Relaxed structures: GeS

Films of GeS with (11-20) faces were cut to different thicknesses. Each has the bulk's composition, and bare surfaces. The in-plane lattice was held at the bulk's, and all atoms relaxed.

The (11-20) surface of GeS (R3m), 5.6 Å film, relaxed in PBEsol (VASP):
6
Lattice="5.3675 0.0007 0 -0.0999 3.829 0 0 0 16.7599" pbc="T T F"
S 0.231 1.788 6.617
Ge 2.439 1.851 6.604
Ge 0.006 3.769 8.38
S 2.656 3.788 8.38
S 0.231 1.788 10.143
Ge 2.439 1.851 10.156

The (11-20) surface of GeS (R3m), 7.5 Å film, relaxed in PBEsol (VASP):
8
Lattice="5.3675 0.0007 0 -0.0999 3.829 0 0 0 18.6398" pbc="T T F"
Ge 2.527 1.841 6.499
S 0.134 1.822 6.664
S 2.75 3.748 8.056
Ge 5.258 3.755 8.208
Ge 2.625 1.84 10.432
S 0.116 1.834 10.583
S 2.768 3.737 11.976
Ge 5.161 3.756 12.141

The (11-20) surface of GeS (R3m), 9.4 Å film, relaxed in PBEsol (VASP):
10
Lattice="5.3675 0.0007 0 -0.0999 3.829 0 0 0 20.5197" pbc="T T F"
S 0.165 1.794 6.628
Ge 2.455 1.851 6.585
Ge -0.034 3.763 8.283
S 2.673 3.776 8.259
S 0.254 1.787 10.26
Ge 2.532 1.846 10.26
Ge -0.034 3.763 12.237
S 2.673 3.776 12.26
S 0.165 1.794 13.892
Ge 2.455 1.851 13.935

The (11-20) surface of GeS (R3m), 11.3 Å film, relaxed in PBEsol (VASP):
12
Lattice="5.3675 0.0007 0 -0.0999 3.829 0 0 0 22.3996" pbc="T T F"
Ge 2.457 1.843 6.515
S 0.079 1.812 6.586
S 2.674 3.749 8.103
Ge 5.248 3.751 8.156
S 0.23 1.828 10.407
Ge 2.682 1.852 10.365
S 2.864 3.743 11.992
Ge -0.052 3.766 12.035
Ge 2.614 1.836 14.244
S 0.04 1.834 14.297
S 2.713 3.727 15.813
Ge 5.091 3.758 15.884
